Relaxed structures: MoNbS4

One point defect at a time was put into strained MoNbS4: Mo vacancy; Nb-on-Mo antisite; Nb vacancy. The perfect cell has 24 atoms. Its lattice was held, and the atoms relaxed.

MoNbS4 (P-6m2), under -1.2% of biaxial strain in the (0001) plane, relaxed in PBE+D3(BJ):
{"group": "P-6m2", "cell": {"a": 3.187, "c": 12.002}, "sites": [["Mo", "1d", "1/3", "2/3", 0.5], ["Nb", "1e", "2/3", "1/3", 0], ["S", "2h", "1/3", "2/3", 0.1339], ["S", "2i", "2/3", "1/3", 0.3708]]}

A neutral Mo vacancy in MoNbS4 (P-6m2), under -1.2% of biaxial strain in the (0001) plane, 24-atom cell, relaxed in PBE+D3(BJ):
{"group": "P-6m2", "cell": {"a": 6.375, "c": 12.002}, "sites": [["Mo", "3k", 0.1623, 0.3247, 0.5], ["Nb", "1c", "1/3", "2/3", 0], ["Nb", "3j", 0.3317, 0.1658, 0], ["S", "2h", "1/3", "2/3", 0.3724], ["S", "2i", "2/3", "1/3", 0.1332], ["S", "6n", 0.167, 0.3339, 0.1343], ["S", "6n", 0.3264, 0.1632, 0.3715]]}

A neutral Nb-on-Mo antisite in MoNbS4 (P-6m2), under -1.2% of biaxial strain in the (0001) plane, 24-atom cell, relaxed in PBE+D3(BJ):
{"group": "P-6m2", "cell": {"a": 6.375, "c": 12.002}, "sites": [["Mo", "3k", 0.166, 0.332, 0.5], ["Nb", "1c", "1/3", "2/3", 0], ["Nb", "1f", "2/3", "1/3", 0.5], ["Nb", "3j", 0.3332, 0.1666, 0], ["S", "2h", "1/3", "2/3", 0.3717], ["S", "2i", "2/3", "1/3", 0.1337], ["S", "6n", 0.1667, 0.3334, 0.1341], ["S", "6n", 0.3282, 0.1641, 0.3695]]}

A neutral Nb vacancy in MoNbS4 (P-6m2), under -1.2% of biaxial strain in the (0001) plane, 24-atom cell, relaxed in PBE+D3(BJ):
{"group": "P-6m2", "cell": {"a": 6.375, "c": 12.002}, "sites": [["Mo", "1d", "1/3", "2/3", 0.5], ["Mo", "3k", 0.3335, 0.1667, 0.5], ["Nb", "3j", 0.5049, 0.0099, 0], ["S", "2g", 0, 0, 0.371], ["S", "2h", "1/3", "2/3", 0.1309], ["S", "6n", 0.0004, 0.5002, 0.3709], ["S", "6n", 0.337, 0.1685, 0.1336]]}
